Relaxed structures: SnSiO4

Superlattices of SnSiO4 and GeSiO4 were built with (001) interfaces. Each has n planes of Sn and then n of Ge, and n was varied. Indices refer to the conventional cell of the ordered crystal (Pmn21). Each stands free: its atoms and lattice relaxed, so the two kinds of layer share one in-plane lattice. The two pure crystals are given unstrained, in the same structure.

SnGeSi2O8 (Pm), 1 + 1 superlattice, relaxed in PBEsol (Quantum ESPRESSO):
{"group": "Pm", "cell": {"a": 4.356, "b": 2.867, "c": 8.89, "beta": 90.07}, "sites": [["Ge", "1b", 0.5, 0.5, 0.8555], ["O", "1a", 0.3013, 0, 0.4819], ["O", "1a", 0.3079, 0, 0.9513], ["O", "1a", 0.6812, 0, 0.3052], ["O", "1a", 0.7085, 0, 0.7608], ["O", "1b", 0.1815, 0.5, 0.7078], ["O", "1b", 0.2309, 0.5, 0.2433], ["O", "1b", 0.7813, 0.5, 0.0208], ["O", "1b", 0.8039, 0.5, 0.5294], ["Si", "1a", 0.9996, 0, 0.6184], ["Si", "1b", 0.5014, 0.5, 0.393], ["Sn", "1a", 0.0024, 0, 0.1324]]}

SnGeSi2O8 (Pm), 2 + 2 superlattice, relaxed in PBEsol (Quantum ESPRESSO):
{"group": "Pm", "cell": {"a": 8.754, "b": 2.868, "c": 8.875, "beta": 90.17}, "sites": [["Ge", "1a", 0.504, 0, 0.14], ["Ge", "1b", 0.7444, 0.5, 0.8616], ["O", "1a", 0.1528, 0, 0.9706], ["O", "1a", 0.1552, 0, 0.4798], ["O", "1a", 0.3461, 0, 0.2959], ["O", "1a", 0.3697, 0, 0.7537], ["O", "1a", 0.6463, 0, 0.9608], ["O", "1a", 0.6487, 0, 0.4745], ["O", "1a", 0.832, 0, 0.2997], ["O", "1a", 0.8489, 0, 0.763], ["O", "1b", 0.0816, 0.5, 0.7028], ["O", "1b", 0.1119, 0.5, 0.2468], ["O", "1b", 0.4067, 0.5, 0.5233], ["O", "1b", 0.4097, 0.5, 0.0447], ["O", "1b", 0.5967, 0.5, 0.7021], ["O", "1b", 0.6068, 0.5, 0.2363], ["O", "1b", 0.8889, 0.5, 0.0223], ["O", "1b", 0.8967, 0.5, 0.5226], ["Si", "1a", 0.506, 0, 0.6118], ["Si", "1a", 0.9938, 0, 0.6144], ["Si", "1b", 0.2547, 0.5, 0.3879], ["Si", "1b", 0.7449, 0.5, 0.3869], ["Sn", "1a", 0.9958, 0, 0.1377], ["Sn", "1b", 0.2576, 0.5, 0.8606]]}
